Relaxed structures: C12H4I4Se2S4

In C12H4I4Se2S4, every I atom was replaced by Cl, Br or At. Each began in the structure of C12H4I4Se2S4, and the atoms and the lattice relaxed within its symmetry.

C12H4Cl4Se2S4 (P-1), relaxed in rVV10:
{"group": "P-1", "cell": {"a": 7.206, "b": 8.184, "c": 8.479, "alpha": 66.75, "beta": 67.14, "gamma": 69.32}, "sites": [["C", "2i", 0.0419, 0.5601, 0.4174], ["C", "2i", 0.1305, 0.8421, 0.1618], ["C", "2i", 0.252, 0.698, 0.0994], ["C", "2i", 0.3433, 0.622, 0.5973], ["C", "2i", 0.3801, 0.4281, 0.6735], ["C", "2i", 0.4721, 0.6901, 0.4221], ["Cl", "2i", 0.236, 0.3394, 0.8936], ["Cl", "2i", 0.4422, 0.9266, 0.3249], ["H", "2i", 0.1327, 0.9841, 0.0851], ["H", "2i", 0.3588, 0.7096, 0.9653], ["S", "2i", 0.0369, 0.2033, 0.6225], ["S", "2i", 0.2265, 0.4823, 0.2419], ["Se", "2i", 0.1132, 0.7788, 0.7124]]}

C12H4Br4Se2S4 (P-1), relaxed in rVV10:
{"group": "P-1", "cell": {"a": 7.309, "b": 8.298, "c": 8.581, "alpha": 66.16, "beta": 67.44, "gamma": 68.56}, "sites": [["Br", "2i", 0.2283, 0.3353, 0.9132], ["Br", "2i", 0.4367, 0.9474, 0.3147], ["C", "2i", 0.0415, 0.5596, 0.4186], ["C", "2i", 0.1263, 0.8395, 0.1642], ["C", "2i", 0.2476, 0.6961, 0.1043], ["C", "2i", 0.3451, 0.622, 0.5946], ["C", "2i", 0.383, 0.4294, 0.6714], ["C", "2i", 0.4716, 0.6883, 0.4215], ["H", "2i", 0.1266, 0.9808, 0.0876], ["H", "2i", 0.3522, 0.7071, 0.9721], ["S", "2i", 0.0374, 0.2054, 0.6232], ["S", "2i", 0.2255, 0.482, 0.2471], ["Se", "2i", 0.1161, 0.7817, 0.7036]]}

C12H4Br4Se2S4 (P-1), held on the lattice of C12H4I4Se2S4, relaxed in r2SCAN+rVV10:
{"group": "P-1", "cell": {"a": 7.393, "b": 8.356, "c": 8.861, "alpha": 66.88, "beta": 68.83, "gamma": 69.72}, "sites": [["Br", "2i", 0.2504, 0.3398, 0.8948], ["Br", "2i", 0.4343, 0.9362, 0.3202], ["C", "2i", 0.0361, 0.5612, 0.4224], ["C", "2i", 0.1044, 0.8414, 0.1847], ["C", "2i", 0.2193, 0.7045, 0.1217], ["C", "2i", 0.3508, 0.6204, 0.5901], ["C", "2i", 0.391, 0.4314, 0.665], ["C", "2i", 0.4694, 0.6846, 0.4229], ["H", "2i", 0.0998, 0.9814, 0.1151], ["H", "2i", 0.3135, 0.7195, 0.9933], ["S", "2i", 0.041, 0.211, 0.6102], ["S", "2i", 0.2048, 0.4929, 0.2537], ["Se", "2i", 0.1362, 0.7738, 0.6964]]}

C12H4Br4Se2S4 (P-1), held on the lattice of C12H4I4Se2S4, relaxed in rVV10:
{"group": "P-1", "cell": {"a": 7.439, "b": 8.434, "c": 8.912, "alpha": 66.4, "beta": 68.61, "gamma": 69.56}, "sites": [["Br", "2i", 0.2506, 0.3373, 0.9001], ["Br", "2i", 0.4362, 0.9386, 0.3185], ["C", "2i", 0.0357, 0.5612, 0.4222], ["C", "2i", 0.105, 0.8429, 0.1811], ["C", "2i", 0.2196, 0.7066, 0.1185], ["C", "2i", 0.3528, 0.6195, 0.5908], ["C", "2i", 0.3919, 0.4306, 0.6663], ["C", "2i", 0.4703, 0.6846, 0.4227], ["H", "2i", 0.1008, 0.9828, 0.1107], ["H", "2i", 0.314, 0.7219, 0.9898], ["S", "2i", 0.0422, 0.2094, 0.6121], ["S", "2i", 0.2054, 0.4934, 0.2518], ["Se", "2i", 0.1364, 0.774, 0.6988]]}
